Crystal record: La2Ni4PdSi3 (P-4m2)

This crystal was modelled from La2Ni4CuSi3 (P-4m2) by replacing Cu by Pd.

Method
The geometry is from r2SCAN (VASP, 500 eV cutoff) under symmetry constraints. Values from PBEsol (VASP) and the machine-learned potential SevenNet-l3i5 follow a separate relaxation.

Computing times, on virtual CPUs of a shared Intel Xeon server
Method | k-points | One run
r2SCAN (VASP) | 8×8×4 | not given
r2SCAN (GPAW) | 8×8×4 | 32 min on 8 CPUs
PBEsol (VASP) | 8×8×4 | not given
SevenNet-l3i5 | n/a | under 1 s on 1 CPU
One run is the wall time to compute the 10-atom cell from scratch, at fixed geometry with those k-points, plus any analysis of its bands, orbitals and charges, which differs between methods.

The properties listed below are for a state with no moment on Ni. The density of states is a broadened average over interpolated bands, and can be 20% or more from the value at the Fermi level itself.

Structure
The crystal is tetragonal (P-4m2). Its primitive cell in fractional coordinates:
a, b, c = 4.099, 4.099, 9.766 Å; α, β, γ = 90°, 90°, 90°
Si 0 0 0.5
Si 0 0.5 0.8842
Si 0.5 0 0.1158
Ni 0 0 0
Ni 0.5 0.5 0
Ni 0 0.5 0.6439
Ni 0.5 0 0.3561
Pd 0.5 0.5 0.5
La 0 0.5 0.2505
La 0.5 0 0.7495

Properties
Property | Method and value
Formation energy (eV/atom) | r2SCAN gives −0.684, PBEsol gives −0.715, SevenNet-l3i5 gives −0.715
Volume per atom (Å³) | r2SCAN gives 16.41, PBEsol gives 16.01, SevenNet-l3i5 gives 16.29
Bulk modulus (GPa) | SevenNet-l3i5 gives 120
Density of states at E_F (states/eV per atom) | r2SCAN gives 0.70, PBEsol gives 0.74

It has no band gap in r2SCAN.

Stability
At 0 K, SevenNet-l3i5 finds no imaginary vibration in a supercell of 40 atoms.